Relaxed structures: La2CoCuO6

In La2CoCuO6, every La atom was replaced by Y, Ce, Nd or Lu. Each began in the structure of La2CoCuO6, and the atoms and the lattice relaxed within its symmetry.

La2CoCuO6 (R-3), spin-polarized, relaxed in r2SCAN (VASP):
{"group": "R-3", "cell": {"a": 5.503, "c": 13.104}, "sites": [["Co", "3b", 0, 0, 0.5], ["Cu", "3a", 0, 0, 0], ["La", "6c", 0, 0, 0.2502], ["O", "18f", 0.0095, 0.4466, 0.2482]]}

Lu2CoCuO6 (R-3), spin-polarized, relaxed in PBEsol (VASP):
{"group": "R-3", "cell": {"a": 5.381, "c": 12.283}, "sites": [["Co", "3b", 0, 0, 0.5], ["Cu", "3a", 0, 0, 0], ["Lu", "6c", 0, 0, 0.2617], ["O", "18f", 0.0215, 0.4134, 0.2524]]}

Lu2CoCuO6 (R-3), held on the lattice of La2CoCuO6, spin-polarized, relaxed in r2SCAN (VASP):
{"group": "R-3", "cell": {"a": 5.502, "c": 13.105}, "sites": [["Co", "3b", 0, 0, 0.5], ["Cu", "3a", 0, 0, 0], ["Lu", "6c", 0, 0, 0.2743], ["O", "18f", 0.0269, 0.4132, 0.2547]]}

Lu2CoCuO6 (R-3), held on the lattice of La2CoCuO6, spin-polarized, relaxed in PBEsol (VASP):
{"group": "R-3", "cell": {"a": 5.473, "c": 12.942}, "sites": [["Co", "3b", 0, 0, 0.5], ["Cu", "3a", 0, 0, 0], ["Lu", "6c", 0, 0, 0.2737], ["O", "18f", 0.0313, 0.4148, 0.2542]]}
